Computed properties of Mo3Co2Cu3 (P-62m)

Mo3Co2Cu3 was built from Ti3Co2Cu3 (P-62m) by replacing Ti by Mo.

VASP relaxed the cell in r2SCAN, with PBE PAW potentials (Co, Cu, Mo_sv), a 500 eV cutoff, Gaussian smearing of 0.1 eV. A copy was also relaxed with PBEsol (GPAW) and the machine-learned potential MACE-MPA-0.

Computing times, on virtual CPUs of a shared Intel Xeon server
Method | k-points | One run
r2SCAN (VASP) | 7×7×14 | not given
r2SCAN (GPAW) | 7×7×14 | 2.7 min on 8 CPUs
PBEsol (GPAW) | 7×7×14 | 2 min on 4 CPUs
MS1 (VASP) | 7×7×14 | not given
MACE-MPA-0 | n/a | under 1 s on 1 CPU
One run is the wall time to compute the 8-atom cell from scratch, at fixed geometry with those k-points, plus any analysis of its bands, orbitals and charges, which differs between methods.

The properties listed below are for a state with no moment on Co. The density of states is a broadened average over interpolated bands, and can be 20% or more from the value at the Fermi level itself.

Formation energy (eV/atom): r2SCAN gives 0.312, PBEsol gives 0.214, MACE-MPA-0 gives 0.216
Volume per atom (Å³): r2SCAN gives 13.16, PBEsol gives 12.98, MACE-MPA-0 gives 13.23
Bulk modulus (GPa): MACE-MPA-0 gives 168
Density of states at E_F (states/eV per atom): r2SCAN gives 0.98, PBEsol gives 1.03

It has no band gap in r2SCAN, and the states at the Fermi level are mainly Mo d and Co d. The force field EAM has no result, as it relaxes the crystal to another structure.

At 0 K, MACE-MPA-0 finds no imaginary vibration in a supercell of 32 atoms. In r2SCAN it is unstable against its elements.

data_Mo3Co2Cu3
_symmetry_space_group_name_H-M 'P-62m'
_symmetry_Int_Tables_number 189
_cell_length_a 6.823
_cell_length_b 6.823
_cell_length_c 2.612
_cell_angle_alpha 90
_cell_angle_beta 90
_cell_angle_gamma 120
loop_
_atom_site_label
_atom_site_fract_x
_atom_site_fract_y
_atom_site_fract_z
Mo1 0 0.5924 0
Co1 0.3333 0.6667 0.5
Cu1 0 0.2269 0.5